Relaxed structures from a DFT study of N on O's site in ZrO2 (P21/c)

They can include metastable forms and reference structures, such as a clean host or a free molecule. Learned potentials proposed many of the starting structures, and made any amorphous part.

A periodic cell (NO47Zr24, charge +2, atomic moments summing to 0.8 μB), relaxed in r2SCAN:
72
Lattice="6.0144 -5.2253 -5.2696 6.0144 5.2253 -5.2696 3.4302 0 10.5104" pbc="T T T"
O 8.512 0.842 -7.085
Zr 10.192 -0.256 -6.763
Zr 7.345 2.381 -6.397
O 9.022 -1.836 -5.961
O 10.881 1.284 -5.395
O 6.297 -1.294 -5.178
O 11.41 -1.251 -5.173
O 6.206 3.906 -5.184
O 8.076 1.769 -4.466
Zr 9.797 2.837 -4.18
Zr 9.947 -2.344 -4.102
Zr 6.933 0.218 -3.761
Zr 12.091 0.249 -3.782
O 8.049 -3.423 -3.496
O 8.704 -0.818 -3.487
O 5.344 1.346 -2.752
O 10.532 1.364 -2.777
O 5.355 -3.929 -2.72
O 5.801 -1.316 -2.554
O 11.009 -1.322 -2.541
O 5.816 3.898 -2.525
N 8.021 -3.893 -2.203
O 7.698 0.923 -1.865
O 12.912 0.973 -1.938
O 2.48 0.889 -1.759
Zr 9.403 -0.192 -1.561
Zr 14.55 -0.226 -1.591
Zr 4.216 -0.187 -1.535
Zr 6.373 -2.764 -1.132
Zr 6.505 2.387 -1.122
O 8.16 -1.685 -0.861
O 3.05 -1.735 -0.821
O 8.177 3.618 -0.833
O 10.101 1.288 -0.161
O 4.901 1.295 -0.116
O 5.373 -1.26 0.09
O 10.523 -1.273 0.067
O 7.319 -3.639 0.565
O 7.286 1.711 0.736
O 12.483 1.656 0.742
Zr 8.951 -2.405 0.997
Zr 8.981 2.844 1.065
Zr 0.752 0.049 1.49
Zr 6.098 0.22 1.483
Zr 11.216 0.217 1.469
O 7.748 -0.961 1.806
O 2.582 -0.822 1.807
O 7.758 4.297 1.834
O 12.899 -0.956 1.869
O 9.62 -3.872 2.439
O 9.653 1.34 2.456
O 4.589 1.359 2.486
O 4.963 -1.331 2.718
O 10.102 -1.336 2.666
O 10.106 3.888 2.721
O 6.871 0.911 3.389
Zr 3.493 -0.231 3.7
Zr 8.538 -0.21 3.697
Zr 10.712 -2.754 3.999
Zr 5.658 -2.832 4.133
Zr 5.653 2.396 4.134
O 7.373 -1.712 4.467
O 7.314 3.552 4.471
O 9.39 -3.96 5.137
O 9.2 1.25 5.113
O 4.084 1.256 5.1
O 4.562 -1.288 5.368
O 6.383 1.697 6.044
Zr 8.127 -2.377 6.345
Zr 8.068 2.779 6.343
Zr 5.185 0.197 6.772
O 6.904 -0.899 7.08

A periodic cell (NO47Zr24, charge +5), relaxed in r2SCAN:
72
Lattice="6.0144 -5.2253 -5.2696 6.0144 5.2253 -5.2696 3.4302 0 10.5104" pbc="T T T"
O 8.492 0.832 -7.082
Zr 10.152 -0.299 -6.799
Zr 7.329 2.374 -6.385
O 9.044 -1.876 -5.971
O 10.735 1.264 -5.301
O 6.315 -1.309 -5.158
O 11.464 -1.231 -5.222
O 6.174 3.894 -5.189
O 7.964 1.856 -4.335
Zr 10.054 -2.286 -4.172
Zr 9.677 2.878 -4.101
Zr 12.123 0.25 -3.765
Zr 6.932 0.161 -3.749
O 8.812 -0.7 -3.586
O 7.97 -3.259 -3.44
O 5.35 1.299 -2.73
O 10.531 1.391 -2.728
O 5.44 -4.002 -2.606
O 11.081 -1.296 -2.571
O 5.789 3.826 -2.553
O 5.783 -1.379 -2.518
N 8.268 -3.405 -2.196
O 12.922 0.988 -1.957
Zr 9.511 -0.061 -1.665
O 7.639 0.689 -1.726
O 2.451 0.866 -1.734
Zr 14.537 -0.239 -1.57
O 8.329 -2.313 -1.526
Zr 4.181 -0.154 -1.535
Zr 6.522 2.341 -1.128
Zr 6.042 -2.769 -0.978
O 8.214 3.541 -0.877
O 3.05 -1.765 -0.779
O 4.902 1.302 -0.088
O 10.131 1.296 -0.143
O 10.307 -1.295 -0.011
O 5.304 -1.25 0.133
O 7.259 -3.54 0.492
O 12.506 1.635 0.761
O 7.243 1.761 0.787
Zr 8.981 -2.498 1.105
Zr 8.976 2.82 1.085
Zr 0.721 -0.034 1.495
Zr 6.089 0.233 1.516
Zr 11.194 0.207 1.471
O 7.741 -0.966 1.685
O 7.806 4.366 1.79
O 12.869 -0.976 1.853
O 2.572 -0.679 1.888
O 9.611 -3.877 2.493
O 9.634 1.321 2.461
O 4.494 1.395 2.546
O 10.082 -1.354 2.662
O 10.094 3.866 2.739
O 4.944 -1.324 2.751
O 6.813 0.87 3.402
Zr 8.535 -0.192 3.691
Zr 3.531 -0.267 3.792
Zr 10.706 -2.748 4.025
Zr 5.696 -2.815 4.17
Zr 5.634 2.399 4.162
O 7.407 -1.718 4.473
O 7.285 3.538 4.463
O 9.184 1.222 5.114
O 9.413 -3.963 5.2
O 4.03 1.226 5.161
O 4.574 -1.299 5.377
O 6.33 1.709 6.064
Zr 8.129 -2.391 6.35
Zr 8.056 2.727 6.346
Zr 5.189 0.163 6.804
O 6.908 -0.9 7.091

A periodic cell (NO47Zr24, charge +4, atomic moments summing to 0.8 μB), relaxed in r2SCAN:
72
Lattice="6.0144 -5.2253 -5.2696 6.0144 5.2253 -5.2696 3.4302 0 10.5104" pbc="T T T"
O 8.484 0.821 -7.067
Zr 10.154 -0.299 -6.776
Zr 7.333 2.377 -6.384
O 9.031 -1.884 -5.964
O 10.772 1.261 -5.327
O 6.309 -1.303 -5.167
O 11.438 -1.252 -5.207
O 6.188 3.916 -5.18
O 7.986 1.852 -4.354
Zr 9.996 -2.327 -4.127
Zr 9.718 2.862 -4.127
Zr 6.932 0.173 -3.755
Zr 12.101 0.23 -3.773
O 8.795 -0.701 -3.584
O 8.018 -3.286 -3.395
O 5.349 1.319 -2.738
O 10.517 1.365 -2.735
O 5.386 -3.981 -2.647
O 11.059 -1.32 -2.565
O 5.785 -1.364 -2.536
O 5.801 3.856 -2.542
N 8.118 -3.434 -2.066
O 12.9 0.953 -1.934
O 7.638 0.716 -1.74
O 2.456 0.864 -1.747
Zr 14.54 -0.24 -1.578
Zr 9.484 -0.11 -1.65
Zr 4.197 -0.167 -1.538
O 8.352 -2.251 -1.397
Zr 6.511 2.358 -1.124
Zr 6.131 -2.788 -1.039
O 8.206 3.561 -0.875
O 3.052 -1.757 -0.789
O 10.115 1.287 -0.151
O 4.896 1.291 -0.098
O 10.362 -1.287 0.012
O 5.34 -1.262 0.107
O 7.249 -3.558 0.559
O 12.486 1.645 0.763
O 7.25 1.757 0.775
Zr 8.97 -2.496 1.066
Zr 8.98 2.824 1.073
Zr 0.738 0.01 1.508
Zr 6.093 0.229 1.496
Zr 11.192 0.201 1.468
O 7.765 -0.955 1.675
O 7.797 4.348 1.795
O 12.874 -0.975 1.86
O 2.579 -0.703 1.873
O 9.605 -3.88 2.47
O 9.639 1.324 2.458
O 4.548 1.364 2.521
O 10.088 -1.358 2.657
O 4.947 -1.339 2.735
O 10.1 3.866 2.731
O 6.84 0.863 3.399
Zr 8.543 -0.203 3.685
Zr 3.527 -0.251 3.762
Zr 10.704 -2.751 4.01
Zr 5.643 2.383 4.144
Zr 5.681 -2.832 4.158
O 7.404 -1.736 4.453
O 7.303 3.523 4.454
O 4.056 1.222 5.146
O 9.192 1.229 5.111
O 9.41 -3.957 5.183
O 4.57 -1.295 5.363
O 6.35 1.704 6.056
Zr 8.126 -2.394 6.343
Zr 8.064 2.749 6.343
Zr 5.193 0.169 6.793
O 6.91 -0.901 7.08

A periodic cell (NO47Zr24, charge +5), relaxed in r2SCAN:
72
Lattice="6.0144 -5.2253 -5.2696 6.0144 5.2253 -5.2696 3.4302 0 10.5104" pbc="T T T"
O 8.666 1.037 -7.16
Zr 10.25 -0.2 -6.776
Zr 7.33 -2.799 -6.366
Zr 7.359 2.411 -6.361
O 9.003 -1.652 -6.015
O 10.982 1.376 -5.285
O 11.34 -1.271 -5.166
O 6.228 3.951 -5.193
O 6.231 -1.269 -5.148
O 8.119 1.726 -4.469
O 8.112 -3.568 -4.421
Zr 9.737 -2.374 -4.177
Zr 9.806 2.826 -4.151
Zr 6.889 0.25 -3.766
Zr 11.892 0.063 -3.616
O 8.55 -0.915 -3.36
O 5.292 1.353 -2.768
O 5.649 -3.905 -2.65
O 10.409 1.296 -2.679
O 5.72 -1.278 -2.547
O 10.883 -1.342 -2.498
O 5.847 3.903 -2.533
O 12.944 1.101 -2.147
O 2.49 0.958 -1.889
O 7.64 0.965 -1.837
Zr 14.546 -0.181 -1.607
Zr 4.127 -0.164 -1.548
Zr 9.299 -0.19 -1.497
Zr 6.306 2.363 -1.166
Zr 6.308 -2.567 -1.127
O 8.154 -1.906 -0.766
O 2.988 -1.614 -0.675
O 7.868 4.143 -0.663
O 4.887 1.299 -0.157
O 10.063 1.289 -0.091
O 7.304 -4.369 0.129
O 5.377 -1.214 0.076
O 10.541 -1.243 0.104
O 7.323 1.785 0.631
O 12.517 1.597 0.651
Zr 9.147 -2.335 1.1
Zr 9.022 2.785 1.203
Zr 0.874 0.121 1.395
Zr 6.21 0.281 1.408
Zr 11.261 0.242 1.521
O 7.81 -0.953 1.766
O 12.925 -0.911 1.901
O 7.666 4.189 1.919
O 2.617 -0.849 2.038
O 9.619 -3.868 2.42
O 4.586 1.346 2.43
O 9.681 1.352 2.522
O 5.126 -1.409 2.64
O 10.14 -1.316 2.733
O 10.098 3.918 2.717
O 6.878 0.946 3.32
Zr 3.837 -0.17 3.552
Zr 8.545 -0.215 3.736
Zr 5.652 -2.885 4.14
Zr 5.719 2.441 4.133
O 7.289 -1.637 4.504
N 1.822 0.176 4.483
O 7.277 3.665 4.525
O 9.204 -3.946 5.103
O 4.126 1.287 5.071
O 9.212 1.288 5.113
O 4.408 -1.308 5.279
O 6.422 1.698 5.996
Zr 8.101 -2.377 6.309
Zr 8.08 2.848 6.348
Zr 5.202 0.222 6.747
O 6.806 -0.984 7.119

A periodic cell (NO47Zr24, charge +5), relaxed in r2SCAN:
72
Lattice="6.0144 -5.2253 -5.2696 6.0144 5.2253 -5.2696 3.4302 0 10.5104" pbc="T T T"
O 8.677 1.024 -7.167
Zr 10.258 -0.207 -6.786
Zr 7.329 -2.813 -6.38
Zr 7.373 2.395 -6.368
O 9.008 -1.669 -6.029
O 11.023 1.354 -5.294
O 6.231 -1.284 -5.161
O 11.339 -1.287 -5.175
O 6.231 3.933 -5.203
O 8.14 1.704 -4.486
O 8.118 -3.589 -4.434
Zr 9.738 -2.386 -4.184
Zr 9.818 2.81 -4.162
Zr 6.898 0.242 -3.778
Zr 11.912 0.051 -3.627
O 8.557 -0.92 -3.382
O 5.291 1.338 -2.778
O 5.655 -3.916 -2.663
O 10.429 1.294 -2.698
O 5.722 -1.287 -2.57
O 10.885 -1.351 -2.508
O 5.85 3.889 -2.541
O 12.935 1.06 -2.112
O 2.496 0.949 -1.907
O 7.654 0.973 -1.865
Zr 4.132 -0.181 -1.564
Zr 14.55 -0.203 -1.61
Zr 9.311 -0.193 -1.51
Zr 6.303 2.351 -1.186
Zr 6.322 -2.566 -1.146
O 8.164 -1.86 -0.793
N 7.893 -4.792 -0.662
O 2.994 -1.621 -0.674
O 7.814 4.404 -0.643
O 4.895 1.279 -0.166
O 10.071 1.27 -0.097
O 10.54 -1.261 0.099
O 5.385 -1.228 0.063
O 7.44 -4.15 0.355
O 12.516 1.589 0.65
O 7.331 1.795 0.598
Zr 9.127 -2.35 1.09
Zr 9.034 2.758 1.215
Zr 0.867 0.109 1.38
Zr 6.21 0.283 1.405
Zr 11.272 0.22 1.51
O 7.803 -0.962 1.76
O 12.931 -0.933 1.896
O 7.67 4.155 1.924
O 2.602 -0.875 2.047
O 9.621 -3.886 2.413
O 4.582 1.333 2.428
O 9.699 1.328 2.518
O 5.123 -1.403 2.636
O 10.135 -1.332 2.726
O 10.107 3.9 2.716
O 6.91 0.967 3.286
Zr 3.808 -0.18 3.545
Zr 8.548 -0.23 3.724
Zr 5.656 -2.9 4.137
Zr 5.724 2.428 4.122
O 7.278 -1.636 4.497
O 7.274 3.653 4.528
O 9.204 -3.958 5.094
O 4.156 1.275 5.067
O 9.227 1.275 5.103
O 4.364 -1.329 5.265
O 6.441 1.666 5.977
Zr 8.1 -2.387 6.297
Zr 8.083 2.833 6.335
Zr 5.199 0.204 6.733
O 6.803 -1.002 7.114

A periodic cell (NO47Zr24, charge +3), relaxed in r2SCAN:
72
Lattice="6.0144 -5.2253 -5.2696 6.0144 5.2253 -5.2696 3.4302 0 10.5104" pbc="T T T"
O 8.55 0.905 -7.107
Zr 10.202 -0.284 -6.786
Zr 7.333 2.382 -6.384
Zr 7.306 -2.833 -6.336
O 9.031 -1.768 -6.04
O 10.858 1.246 -5.316
O 6.233 -1.28 -5.15
O 11.373 -1.323 -5.185
O 6.227 3.942 -5.188
O 8.025 -3.501 -4.356
O 8.025 1.79 -4.386
Zr 9.775 -2.448 -4.142
Zr 9.713 2.876 -4.103
Zr 11.997 0.088 -3.76
Zr 6.888 0.2 -3.74
O 8.647 -0.849 -3.462
O 5.4 -3.914 -2.729
O 10.44 1.295 -2.733
O 5.34 1.357 -2.729
O 10.986 -1.352 -2.555
O 5.739 -1.305 -2.548
O 5.825 3.905 -2.523
O 12.899 1.025 -2.084
O 2.483 0.881 -1.792
O 7.617 0.737 -1.734
Zr 14.516 -0.228 -1.599
Zr 9.429 -0.147 -1.606
Zr 4.185 -0.155 -1.515
Zr 6.103 -2.726 -1.14
O 8.26 -2.383 -1.078
Zr 6.475 2.388 -1.101
N 7.895 -3.807 -1.039
O 3.052 -1.729 -0.754
O 8.181 3.552 -0.814
O 4.886 1.27 -0.091
O 10.081 1.271 -0.147
O 5.347 -1.264 0.144
O 10.403 -1.277 0.061
O 7.496 -3.86 0.365
O 12.448 1.637 0.709
O 7.249 1.704 0.779
Zr 9.06 -2.439 1.146
Zr 8.961 2.807 1.086
Zr 0.797 0.136 1.427
Zr 6.057 0.228 1.515
Zr 11.205 0.21 1.499
O 7.741 -1.015 1.715
O 12.893 -0.935 1.845
O 7.715 4.263 1.828
O 2.556 -0.778 1.949
O 9.634 -3.887 2.501
O 9.639 1.312 2.478
O 4.466 1.315 2.553
O 4.944 -1.376 2.746
O 10.114 -1.36 2.728
O 10.074 3.869 2.727
O 6.844 0.883 3.383
Zr 8.549 -0.223 3.704
Zr 3.507 -0.255 3.818
Zr 5.646 -2.854 4.131
Zr 5.659 2.365 4.155
O 7.329 -1.698 4.449
O 7.28 3.573 4.48
O 9.162 -3.979 5.108
O 9.197 1.254 5.107
O 4.172 1.228 5.2
O 4.546 -1.308 5.375
O 6.43 1.693 6.055
Zr 8.074 -2.388 6.311
Zr 8.092 2.814 6.356
Zr 5.21 0.188 6.797
O 6.871 -0.937 7.108

A periodic cell (NO47Zr24, charge +2, atomic moments summing to 0.7 μB), relaxed in r2SCAN:
72
Lattice="6.0144 -5.2253 -5.2696 6.0144 5.2253 -5.2696 3.4302 0 10.5104" pbc="T T T"
O 8.512 0.862 -7.085
Zr 10.217 -0.265 -6.799
Zr 7.348 2.387 -6.377
Zr 7.335 -2.824 -6.345
O 9.076 -1.775 -6.074
O 10.824 1.251 -5.359
O 11.412 -1.272 -5.178
O 6.246 3.969 -5.165
O 6.262 -1.265 -5.145
O 8.078 -3.487 -4.409
O 8.045 1.8 -4.383
Zr 9.837 -2.406 -4.154
Zr 9.759 2.878 -4.134
Zr 12.078 0.205 -3.768
Zr 6.908 0.205 -3.737
O 8.682 -0.815 -3.492
O 5.387 -3.911 -2.715
O 10.467 1.336 -2.738
O 5.358 1.36 -2.739
O 11.01 -1.339 -2.55
O 5.788 -1.336 -2.521
O 5.841 3.912 -2.525
O 12.819 0.869 -1.859
O 2.494 0.87 -1.795
N 8.023 -3.789 -1.692
O 7.634 0.735 -1.718
Zr 14.538 -0.23 -1.562
Zr 9.475 -0.132 -1.628
Zr 4.226 -0.163 -1.524
O 8.344 -2.495 -1.348
Zr 6.209 -2.793 -1.086
Zr 6.501 2.411 -1.108
O 3.066 -1.731 -0.786
O 8.217 3.561 -0.84
O 4.919 1.294 -0.117
O 10.085 1.285 -0.145
O 10.348 -1.28 0.038
O 5.366 -1.236 0.115
O 7.177 -3.437 0.77
O 12.412 1.715 0.798
O 7.249 1.785 0.806
Zr 8.979 -2.493 1.14
Zr 8.989 2.842 1.085
Zr 0.845 0.193 1.457
Zr 6.1 0.243 1.5
Zr 11.182 0.205 1.492
O 7.822 -0.883 1.693
O 12.913 -0.894 1.793
O 7.808 4.384 1.776
O 2.589 -0.797 1.899
O 9.619 -3.885 2.522
O 4.534 1.338 2.514
O 9.634 1.334 2.48
O 4.988 -1.361 2.722
O 10.12 -1.37 2.717
O 10.112 3.87 2.731
O 6.827 0.856 3.43
Zr 8.56 -0.211 3.699
Zr 3.53 -0.249 3.755
Zr 5.633 2.384 4.146
Zr 5.665 -2.835 4.156
O 7.387 -1.747 4.421
O 7.338 3.489 4.433
O 9.184 -3.963 5.134
O 9.204 1.264 5.117
O 4.094 1.223 5.194
O 4.581 -1.29 5.371
O 6.377 1.749 6.074
Zr 8.1 -2.387 6.337
Zr 8.103 2.82 6.351
Zr 5.215 0.202 6.798
O 6.93 -0.869 7.068

A periodic cell (NO47Zr24, charge +1), relaxed in r2SCAN:
72
Lattice="6.0144 -5.2253 -5.2696 6.0144 5.2253 -5.2696 3.4302 0 10.5104" pbc="T T T"
O 8.601 0.944 -7.117
Zr 10.302 -0.215 -6.794
Zr 7.343 -2.812 -6.383
Zr 7.357 2.403 -6.393
O 9.062 -1.724 -6.104
O 10.839 1.341 -5.367
O 6.251 -1.264 -5.177
O 11.362 -1.329 -5.211
O 6.226 3.953 -5.214
O 8.045 -3.479 -4.408
O 8.046 1.811 -4.421
Zr 9.802 -2.414 -4.178
Zr 9.781 2.86 -4.113
Zr 12.084 0.155 -3.901
Zr 6.909 0.226 -3.758
O 8.65 -0.848 -3.505
O 10.486 1.336 -2.797
O 5.328 1.36 -2.761
O 5.534 -3.885 -2.743
O 5.786 -1.31 -2.555
O 10.992 -1.344 -2.59
O 5.868 3.899 -2.546
O 12.87 0.96 -2.017
O 7.644 0.824 -1.834
O 2.511 0.894 -1.822
Zr 9.416 -0.203 -1.598
Zr 14.525 -0.209 -1.633
Zr 4.22 -0.195 -1.535
Zr 6.403 -2.714 -1.099
Zr 6.491 2.371 -1.129
O 8.254 -1.771 -0.889
O 8.28 3.35 -0.884
O 3.016 -1.656 -0.739
N 7.425 -4.538 -0.559
O 10.11 1.263 -0.157
O 4.891 1.248 -0.111
O 5.387 -1.283 0.122
O 10.589 -1.246 0.068
O 7.428 -3.61 0.617
O 12.457 1.705 0.723
O 7.235 1.699 0.79
Zr 9.096 -2.321 1.06
Zr 8.974 2.782 1.065
Zr 0.828 0.144 1.387
Zr 6.029 0.215 1.531
Zr 11.261 0.247 1.491
O 7.756 -0.958 1.786
O 12.983 -0.856 1.802
O 7.777 4.291 1.763
O 2.56 -0.735 1.958
O 9.65 -3.847 2.465
O 4.438 1.334 2.537
O 9.663 1.327 2.471
O 4.936 -1.345 2.744
O 10.152 -1.314 2.706
O 10.109 3.884 2.708
O 6.83 0.891 3.395
Zr 8.546 -0.219 3.691
Zr 3.371 -0.215 3.866
Zr 5.64 -2.849 4.086
Zr 5.641 2.402 4.106
O 7.346 -1.701 4.437
O 7.332 3.53 4.418
O 9.176 -3.959 5.072
O 4.098 1.301 5.148
O 9.208 1.273 5.095
O 4.525 -1.252 5.362
O 6.401 1.735 6.042
Zr 8.121 -2.375 6.315
Zr 8.095 2.821 6.329
Zr 5.2 0.223 6.774
O 6.893 -0.911 7.079

A periodic cell (NO95Zr48, charge -1), relaxed in r2SCAN:
144
Lattice="-4.2916 10.4506 -5.2504 -4.2916 -10.4506 -5.2504 -6.8758 0 10.5295" pbc="T T T"
Zr -7.652 0.252 -8.924
O -8.794 -1.365 -7.758
O -6.929 -4.367 -7.055
N -6.948 0.872 -7.046
Zr -10.335 -0.208 -6.77
Zr -8.095 2.364 -6.36
Zr -8.107 -2.832 -6.348
O -6.358 -1.794 -6.073
O -6.378 3.526 -6.033
O -4.533 -9.164 -5.372
O -4.529 -3.96 -5.367
O -4.511 1.284 -5.351
O -4.531 6.495 -5.363
O -9.704 1.268 -5.343
O -9.196 -1.27 -5.129
O -7.363 -3.483 -4.416
O -7.385 1.789 -4.366
O -7.359 6.972 -4.43
Zr -5.625 -7.618 -4.149
Zr -10.772 -2.388 -4.141
Zr -5.622 -2.393 -4.15
Zr -5.63 2.838 -4.146
Zr -5.619 8.065 -4.146
Zr -8.54 -5.005 -3.715
Zr -3.388 -5.006 -3.729
Zr -8.538 0.231 -3.725
Zr -3.386 0.22 -3.727
Zr -3.385 5.444 -3.729
Zr -8.541 5.451 -3.718
O -6.812 -6.095 -3.435
O -11.955 -0.865 -3.435
O -6.802 -0.859 -3.447
O -6.804 4.376 -3.427
O -5.049 -9.1 -2.75
O -10.116 -3.878 -2.727
O -4.961 -3.88 -2.736
O -10.116 1.35 -2.722
O -4.962 1.342 -2.73
O -4.961 6.562 -2.739
O -4.481 -6.561 -2.522
O -9.629 -1.345 -2.502
O -4.481 -1.341 -2.503
O -9.631 3.885 -2.489
O -4.48 3.88 -2.506
O -7.79 -4.356 -1.793
O -2.631 -4.341 -1.813
O -12.933 0.871 -1.798
O -7.797 0.859 -1.783
O -2.633 0.873 -1.8
O -7.79 6.099 -1.788
Zr -6.048 -5.446 -1.515
Zr -11.201 -0.22 -1.511
Zr -6.056 -0.217 -1.517
Zr -6.053 5.01 -1.516
Zr -8.969 -2.831 -1.09
Zr -3.816 -2.826 -1.099
Zr -8.972 2.392 -1.085
Zr -3.82 2.393 -1.098
Zr -8.967 7.623 -1.084
O -7.242 -6.964 -0.809
O -12.379 -1.75 -0.811
O -7.235 -1.745 -0.812
O -2.087 -1.734 -0.817
O -7.238 3.483 -0.808
O -2.088 3.485 -0.823
O -7.238 8.712 -0.806
O -10.539 -3.96 -0.1
O -5.393 -3.943 -0.111
O -10.544 1.266 -0.098
O -5.401 1.27 -0.107
O -10.545 6.497 -0.095
O -5.395 6.494 -0.104
O -10.06 -6.49 0.132
O -4.939 -6.459 0.141
O -10.055 -1.265 0.124
O -4.912 -1.262 0.123
O -10.06 3.962 0.137
O -4.912 3.959 0.123
O -8.22 -8.699 0.835
O -13.365 -3.49 0.84
O -8.217 -3.477 0.834
O -13.347 1.744 0.799
O -8.219 1.747 0.837
O -3.082 1.751 0.823
O -8.217 6.971 0.837
Zr -6.478 -7.612 1.114
Zr -11.627 -2.393 1.122
Zr -6.483 -2.39 1.112
Zr -11.637 2.834 1.124
Zr -6.488 2.834 1.114
Zr -9.399 -5.001 1.544
Zr -9.402 0.216 1.545
Zr -4.249 0.222 1.535
Zr -9.405 5.45 1.548
O -7.667 -6.087 1.823
O -12.806 -0.888 1.802
O -7.66 -0.866 1.82
O -2.528 -0.874 1.811
O -12.822 4.354 1.837
O -7.668 4.361 1.821
O -10.979 -3.885 2.535
O -5.824 -3.874 2.524
O -5.827 1.349 2.523
O -10.953 1.356 2.528
O -10.975 6.579 2.533
O -10.466 -1.355 2.742
O -10.49 -6.566 2.757
O -5.341 -1.345 2.754
O -10.492 3.888 2.769
O -5.344 3.881 2.753
O -10.488 9.113 2.763
O -8.648 -4.345 3.463
O -8.64 0.872 3.466
O -3.511 0.863 3.461
O -8.65 6.096 3.466
Zr -6.916 -5.438 3.745
Zr -12.118 -0.193 3.742
Zr -6.913 -0.218 3.743
Zr -6.917 5.008 3.744
Zr -12.066 -5.446 3.753
Zr -12.069 5.008 3.762
Zr -9.828 -8.057 4.168
Zr -9.841 -2.818 4.171
Zr -9.831 2.392 4.176
Zr -4.678 2.395 4.163
Zr -9.834 7.627 4.179
O -8.094 -6.957 4.447
O -8.096 -1.739 4.454
O -8.093 3.484 4.452
O -6.252 1.269 5.152
O -10.92 -6.49 5.385
O -10.919 -1.272 5.41
O -5.77 -1.265 5.385
O -10.909 3.963 5.394
O -10.933 9.172 5.387
O -9.077 -3.48 6.093
O -9.065 1.739 6.096
Zr -7.349 -2.388 6.377
Zr -7.341 2.834 6.373
Zr -5.106 0.224 6.79
O -8.524 -0.866 7.085
O -8.525 4.354 7.081
O -6.68 1.346 7.782
Zr -7.769 -0.213 9.015

A periodic cell (NO95Zr48, charge +1), relaxed in r2SCAN:
144
Lattice="-4.2916 10.4506 -5.2504 -4.2916 -10.4506 -5.2504 -6.8758 0 10.5295" pbc="T T T"
Zr -7.775 0.092 -8.963
O -8.775 -1.333 -7.732
N -6.654 1.231 -7.42
O -6.919 -4.328 -7.054
Zr -10.381 -0.217 -6.733
Zr -8.124 2.426 -6.373
Zr -8.117 -2.831 -6.322
O -6.432 -1.63 -6.047
O -6.436 3.61 -5.991
O -4.534 -3.953 -5.364
O -4.499 1.259 -5.372
O -9.679 1.283 -5.346
O -4.534 6.484 -5.349
O -9.214 -1.264 -5.111
O -7.258 1.594 -4.608
O -7.338 -3.49 -4.443
O -7.364 6.929 -4.433
Zr -5.622 2.83 -4.169
Zr -5.609 -7.612 -4.128
Zr -10.78 -2.384 -4.114
Zr -5.62 -2.372 -4.144
Zr -5.664 8.021 -4.14
Zr -8.537 -5.001 -3.715
Zr -3.374 -4.99 -3.719
Zr -8.531 0.222 -3.721
Zr -3.384 0.215 -3.729
Zr -8.554 5.427 -3.693
Zr -3.392 5.44 -3.722
O -6.809 -6.109 -3.429
O -11.963 -0.851 -3.402
O -6.83 -0.906 -3.394
O -6.85 4.279 -3.383
O -4.987 -9.128 -2.717
O -10.109 -3.877 -2.721
O -4.968 -3.867 -2.734
O -10.108 1.34 -2.713
O -4.944 1.346 -2.739
O -4.967 6.57 -2.722
O -4.486 -6.545 -2.505
O -9.632 -1.332 -2.486
O -4.482 -1.331 -2.503
O -9.658 3.873 -2.464
O -4.476 3.884 -2.503
O -7.781 -4.34 -1.8
O -2.628 -4.313 -1.822
O -7.747 0.935 -1.849
O -2.605 0.886 -1.809
O -7.779 6.101 -1.793
O -12.975 0.879 -1.693
Zr -6.063 -5.434 -1.505
Zr -11.214 -0.207 -1.484
Zr -6.051 -0.212 -1.511
Zr -6.054 4.992 -1.504
Zr -8.964 -2.816 -1.085
Zr -3.834 -2.829 -1.099
Zr -8.966 2.392 -1.072
Zr -3.806 2.395 -1.099
Zr -8.977 7.601 -1.078
O -7.249 -6.951 -0.779
O -12.387 -1.751 -0.8
O -7.245 -1.714 -0.778
O -2.112 -1.727 -0.799
O -7.249 3.502 -0.769
O -2.055 3.476 -0.806
O -7.254 8.709 -0.779
O -12.445 3.394 -0.65
O -5.401 -3.955 -0.097
O -10.533 -3.95 -0.097
O -10.561 1.281 -0.068
O -5.371 1.276 -0.103
O -10.55 6.481 -0.082
O -5.393 6.495 -0.092
O -10.055 -6.483 0.136
O -4.922 -6.489 0.147
O -10.06 -1.262 0.135
O -4.907 -1.268 0.132
O -4.897 3.954 0.129
O -10.067 3.955 0.163
O -13.366 -3.5 0.836
O -8.205 -3.493 0.842
O -8.194 1.719 0.821
O -3.022 1.713 0.813
O -8.217 6.973 0.849
O -8.221 -8.712 0.86
Zr -6.489 -7.624 1.13
Zr -11.632 -2.406 1.113
Zr -6.469 -2.402 1.13
Zr -6.473 2.833 1.122
Zr -11.565 2.86 1.233
Zr -9.39 -4.992 1.54
Zr -9.36 0.206 1.544
Zr -4.242 0.218 1.537
Zr -9.383 5.456 1.557
O -13.413 1.765 1.72
O -12.837 -0.903 1.806
O -7.647 -0.888 1.843
O -2.517 -0.89 1.843
O -7.663 4.349 1.836
O -7.706 -6.145 1.896
O -12.784 4.403 1.851
O -10.965 -3.881 2.537
O -5.845 -3.911 2.549
O -10.871 1.346 2.541
O -5.811 1.341 2.526
O -10.958 6.583 2.545
O -10.509 -6.558 2.742
O -5.323 -1.361 2.763
O -10.494 -1.337 2.762
O -10.483 3.885 2.785
O -5.33 3.884 2.756
O -10.491 9.115 2.775
O -8.667 -4.393 3.499
O -8.607 0.863 3.477
O -3.5 0.878 3.466
O -8.638 6.092 3.47
Zr -12.034 -0.219 3.709
Zr -6.9 5.015 3.746
Zr -6.946 -5.479 3.792
Zr -12.086 -5.42 3.761
Zr -6.893 -0.224 3.758
Zr -12.078 5.032 3.774
Zr -9.894 -7.987 4.078
Zr -9.823 -2.826 4.184
Zr -9.802 2.378 4.187
Zr -4.682 2.4 4.175
Zr -9.826 7.609 4.175
O -8.084 -1.754 4.455
O -8.086 3.489 4.457
O -11.237 -9.189 5.186
O -6.242 1.27 5.162
O -10.895 -6.503 5.392
O -10.916 -1.281 5.399
O -5.764 -1.269 5.4
O -10.924 3.943 5.401
O -10.967 9.122 5.383
O -9.079 -3.473 6.094
O -9.065 1.734 6.096
Zr -7.34 -2.394 6.383
Zr -7.356 2.84 6.355
Zr -5.112 0.213 6.811
O -8.524 -0.875 7.099
O -8.534 4.359 7.093
O -6.694 1.359 7.77
Zr -7.777 -0.234 9.003
